In2Al5AsSbP5 (Cm)

In2Al5AsSbP5 was built from In2Al5AsSb6 (Cm; itself made from AlSb by substitution) by replacing 83.3% of the Sb by P in an ordered pattern.

Method
PBEsol: plane-wave DFT (our DFT code), gave the structure
HSE06@PBE: hybrid DFT (GPAW), at the PBEsol geometry
PET-MAD-S 1.6: machine-learned potential, relaxed for itself

Computing times, on virtual CPUs of a shared Intel Xeon (Granite Rapids) server
Method | k-points | One run
PBEsol (our DFT code) | 6×3×3 | 4.2 min on 1 CPU
HSE06@PBE (GPAW) | 3×2×1 | not given
PET-MAD-S 1.6 | n/a | under 1 s on 1 CPU
One run is the wall time to compute the 14-atom cell from scratch, at fixed geometry with those k-points, plus any analysis of its bands, orbitals and charges, which differs between methods.

The formation energy's elemental references include orthorhombic P.

Structure
data_In2Al5AsSbP5
_symmetry_space_group_name_H-M 'Cm'
_symmetry_Int_Tables_number 8
_cell_length_a 17.532
_cell_length_b 4.036
_cell_length_c 9.888
_cell_angle_alpha 90
_cell_angle_beta 112.04
_cell_angle_gamma 90
loop_
_atom_site_label
_atom_site_fract_x
_atom_site_fract_y
_atom_site_fract_z
Al1 0.0002 0 0.9996
Al2 0.7128 0 0.1464
Al3 0.2925 0 0.8569
Al4 0.8477 0 0.5788
Al5 0.4243 0 0.2634
As1 0.2796 0 0.0969
In1 0.5847 0 0.7375
In2 0.1374 0 0.4193
P1 0.5719 0 0.9853
P2 0.1564 0 0.6873
P3 0.7161 0 0.3884
P4 0.8602 0 0.8275
Sb1 0.4267 0 0.5304
P5 0.9899 0 0.2324

Stability
At 0 K, PET-MAD-S 1.6 finds no imaginary vibration in a supercell of 56 atoms. Its PBEsol energy of mixing from In2Al5AsSb6 and In2Al5AsP6 in the P1 structure is +19 meV/atom.

Properties
Property | Method and value
Band gap (eV) | PBEsol gives 0.80, HSE06@PBE gives 1.56
Formation energy (eV/atom) | PBEsol gives −0.373, PET-MAD-S 1.6 gives −0.526
Volume per atom (Å³) | PBEsol gives 23.16, PET-MAD-S 1.6 gives 23.38
Bulk modulus (GPa) | PET-MAD-S 1.6 gives 68

In PBEsol the gap is indirect; the valence edge is mainly Sb p and P p.